Relaxed structures: MnBi2SnO6

In MnBi2SnO6, every Mn atom was replaced by Mg or Fe. Each began in the structure of MnBi2SnO6, and the atoms and the lattice relaxed within its symmetry.

MgBi2SnO6 (Cm), held on the lattice of MnBi2SnO6, relaxed in PBE:
{"group": "Cm", "cell": {"a": 5.976, "b": 5.785, "c": 8.926, "beta": 93.77}, "sites": [["Bi", "2a", 0.454, 0, 0.3129], ["Bi", "2a", 0.4569, 0, 0.7417], ["Mg", "2a", 0.0295, 0, 0.4978], ["O", "2a", 0.0959, 0, 0.7252], ["O", "2a", 0.1112, 0, 0.1954], ["O", "4b", 0.309, 0.2342, 0.4655], ["O", "4b", 0.3513, 0.2343, 0.9264], ["Sn", "2a", 0.0775, 0, 0.9703]]}
